Relaxed structures: BaPtZn3

In BaPtZn3, every Pt atom was replaced by Cu, Pd or Ir. Each began in the structure of BaPtZn3, and the atoms and the lattice relaxed within its symmetry.

BaPtZn3 (I4mm), relaxed in LDA (VASP):
{"group": "I4mm", "cell": {"a": 4.337, "c": 10.58}, "sites": [["Ba", "2a", 0, 0, 0.0029], ["Pt", "2a", 0, 0, 0.6161], ["Zn", "2a", 0, 0, 0.3769], ["Zn", "4b", 0, 0.5, 0.2463]]}

BaPtZn3 (I4mm), relaxed in r2SCAN-L (VASP):
{"group": "I4mm", "cell": {"a": 4.489, "c": 10.775}, "sites": [["Ba", "2a", 0, 0, 0.0014], ["Pt", "2a", 0, 0, 0.6187], ["Zn", "2a", 0, 0, 0.3785], ["Zn", "4b", 0, 0.5, 0.245]]}

BaPtZn3 (I4mm), relaxed in HSE06 (our DFT code):
{"group": "I4mm", "cell": {"a": 4.5, "c": 10.885}, "sites": [["Ba", "2a", 0, 0, 0.0017], ["Pt", "2a", 0, 0, 0.62], ["Zn", "2a", 0, 0, 0.3834], ["Zn", "4b", 0, 0.5, 0.2417]]}

BaCuZn3 (I4mm), relaxed in PBEsol (our DFT code) (doubtful: two programs disagree under PBEsol):
{"group": "I4mm", "cell": {"a": 4.331, "c": 10.747}, "sites": [["Ba", "2a", 0, 0, 0.9994], ["Cu", "2a", 0, 0, 0.6233], ["Zn", "2a", 0, 0, 0.3776], ["Zn", "4b", 0, 0.5, 0.2441]]}

BaCuZn3 (I4mm), relaxed in r2SCAN-L (VASP):
{"group": "I4mm", "cell": {"a": 4.466, "c": 10.715}, "sites": [["Ba", "2a", 0, 0, 0.9983], ["Cu", "2a", 0, 0, 0.627], ["Zn", "2a", 0, 0, 0.3751], ["Zn", "4b", 0, 0.5, 0.2441]]}

BaCuZn3 (I4mm), relaxed in r2SCAN+SOC (our DFT code):
{"group": "I4mm", "cell": {"a": 4.37, "c": 10.992}, "sites": [["Ba", "2a", 0, 0, 0.9995], ["Cu", "2a", 0, 0, 0.6277], ["Zn", "2a", 0, 0, 0.3729], ["Zn", "4b", 0, 0.5, 0.2443]]}

BaCuZn3 (I4mm), relaxed in HSE06 (our DFT code):
{"group": "I4mm", "cell": {"a": 4.37, "c": 11.566}, "sites": [["Ba", "2a", 0, 0, 0.0002], ["Cu", "2a", 0, 0, 0.6239], ["Zn", "2a", 0, 0, 0.3764], ["Zn", "4b", 0, 0.5, 0.244]]}

BaPdZn3 (I4mm), relaxed in PBEsol (our DFT code):
{"group": "I4mm", "cell": {"a": 4.419, "c": 10.599}, "sites": [["Ba", "2a", 0, 0, 0.0007], ["Pd", "2a", 0, 0, 0.6191], ["Zn", "2a", 0, 0, 0.3763], ["Zn", "4b", 0, 0.5, 0.2463]]}

BaPdZn3 (I4mm), relaxed in r2SCAN-L (VASP):
{"group": "I4mm", "cell": {"a": 4.527, "c": 10.692}, "sites": [["Ba", "2a", 0, 0, 0.9995], ["Pd", "2a", 0, 0, 0.6214], ["Zn", "2a", 0, 0, 0.3764], ["Zn", "4b", 0, 0.5, 0.2456]]}

BaPdZn3 (I4mm), relaxed in r2SCAN+SOC (our DFT code):
{"group": "I4mm", "cell": {"a": 4.485, "c": 10.651}, "sites": [["Ba", "2a", 0, 0, 0.0001], ["Pd", "2a", 0, 0, 0.6209], ["Zn", "2a", 0, 0, 0.3754], ["Zn", "4b", 0, 0.5, 0.2461]]}

BaPdZn3 (I4mm), relaxed in HSE06 (our DFT code):
{"group": "I4mm", "cell": {"a": 4.521, "c": 10.872}, "sites": [["Ba", "2a", 0, 0, 0.0002], ["Pd", "2a", 0, 0, 0.6206], ["Zn", "2a", 0, 0, 0.3788], ["Zn", "4b", 0, 0.5, 0.2445]]}

BaIrZn3 (I4mm), relaxed in PBEsol (our DFT code):
{"group": "I4mm", "cell": {"a": 4.622, "c": 9.817}, "sites": [["Ba", "2a", 0, 0, 0.9955], ["Ir", "2a", 0, 0, 0.6385], ["Zn", "2a", 0, 0, 0.3869], ["Zn", "4b", 0, 0.5, 0.2339]]}

BaIrZn3 (I4mm), relaxed in r2SCAN-L (VASP):
{"group": "I4mm", "cell": {"a": 4.697, "c": 9.997}, "sites": [["Ba", "2a", 0, 0, 0.9941], ["Ir", "2a", 0, 0, 0.6399], ["Zn", "2a", 0, 0, 0.3899], ["Zn", "4b", 0, 0.5, 0.2324]]}

BaIrZn3 (I4mm), relaxed in r2SCAN+SOC (our DFT code):
{"group": "I4mm", "cell": {"a": 4.711, "c": 9.821}, "sites": [["Ba", "2a", 0, 0, 0.9937], ["Ir", "2a", 0, 0, 0.6442], ["Zn", "2a", 0, 0, 0.3919], ["Zn", "4b", 0, 0.5, 0.2294]]}

BaIrZn3 (I4mm), relaxed in HSE06 (our DFT code):
{"group": "I4mm", "cell": {"a": 4.804, "c": 9.843}, "sites": [["Ba", "2a", 0, 0, 0.9899], ["Ir", "2a", 0, 0, 0.6517], ["Zn", "2a", 0, 0, 0.401], ["Zn", "4b", 0, 0.5, 0.223]]}

BaCuZn3 (I4mm), held on the lattice of BaPtZn3, relaxed in r2SCAN (our DFT code):
{"group": "I4mm", "cell": {"a": 4.468, "c": 10.675}, "sites": [["Ba", "2a", 0, 0, 0.9985], ["Cu", "2a", 0, 0, 0.6296], ["Zn", "2a", 0, 0, 0.3726], ["Zn", "4b", 0, 0.5, 0.2439]]}

BaCuZn3 (I4mm), held on the lattice of BaPtZn3, relaxed in PBEsol (our DFT code):
{"group": "I4mm", "cell": {"a": 4.397, "c": 10.664}, "sites": [["Ba", "2a", 0, 0, 0.9989], ["Cu", "2a", 0, 0, 0.6252], ["Zn", "2a", 0, 0, 0.3771], ["Zn", "4b", 0, 0.5, 0.2437]]}

BaCuZn3 (I4mm), held on the lattice of BaPtZn3, relaxed in r2SCAN-L (VASP):
{"group": "I4mm", "cell": {"a": 4.49, "c": 10.771}, "sites": [["Ba", "2a", 0, 0, 0.9983], ["Cu", "2a", 0, 0, 0.6279], ["Zn", "2a", 0, 0, 0.3746], ["Zn", "4b", 0, 0.5, 0.244]]}

BaCuZn3 (I4mm), held on the lattice of BaPtZn3, relaxed in r2SCAN+SOC (our DFT code):
{"group": "I4mm", "cell": {"a": 4.484, "c": 10.604}, "sites": [["Ba", "2a", 0, 0, 0.9984], ["Cu", "2a", 0, 0, 0.6299], ["Zn", "2a", 0, 0, 0.3727], ["Zn", "4b", 0, 0.5, 0.2438]]}

BaCuZn3 (I4mm), held on the lattice of BaPtZn3, relaxed in HSE06 (our DFT code):
{"group": "I4mm", "cell": {"a": 4.504, "c": 10.873}, "sites": [["Ba", "2a", 0, 0, 0.9981], ["Cu", "2a", 0, 0, 0.6257], ["Zn", "2a", 0, 0, 0.376], ["Zn", "4b", 0, 0.5, 0.2444]]}
